Crystal record: YAg3AuIn (R3m)

YAg3AuIn was derived from YCu4In (F-43m) by replacing Cu by Ag, then replacing 25% of the Ag by Au in an ordered pattern.

GPAW relaxed the cell in LDA, with GPAW's LDA PAW data sets, plane waves to 550 eV, Gaussian smearing of 0.1 eV. A copy was also relaxed with the machine-learned potential PET-OMat-S.

Computing times, on virtual CPUs of a shared server
Method | k-points | One run
LDA (GPAW) | 9×9×9 | 3 min on 2 CPUs
PET-OMat-S | n/a | under 1 s on 1 CPU
One run is the wall time to compute the 6-atom cell from scratch, at fixed geometry with those k-points, plus any analysis of its bands, orbitals and charges, which differs between methods.

The density of states is a broadened average over interpolated bands, and can be 20% or more from the value at the Fermi level itself.

The crystal is trigonal (R3m). Its primitive cell in extended XYZ format, in Å:
6
Lattice="-2.6942 2.764 3.8596 2.6942 2.764 3.8596 0 5.4583 0.0494" pbc="T T T"
Au 0 6.883 4.867
Ag -1.344 5.494 2.934
Ag 0 4.15 4.835
Ag 1.344 5.494 2.934
Y 0 10.973 7.759
In 0 2.713 1.918

At 0 K, PET-OMat-S finds no imaginary vibration in a supercell of 48 atoms.

Formation energy (eV/atom): LDA gives −0.368, PET-OMat-S gives −0.330
Volume per atom (Å³): LDA gives 18.80, PET-OMat-S gives 20.55
Bulk modulus (GPa): PET-OMat-S gives 86
Density of states within 0.4 eV of E_F (states/eV per atom): LDA gives 0.16

It has no band gap in LDA.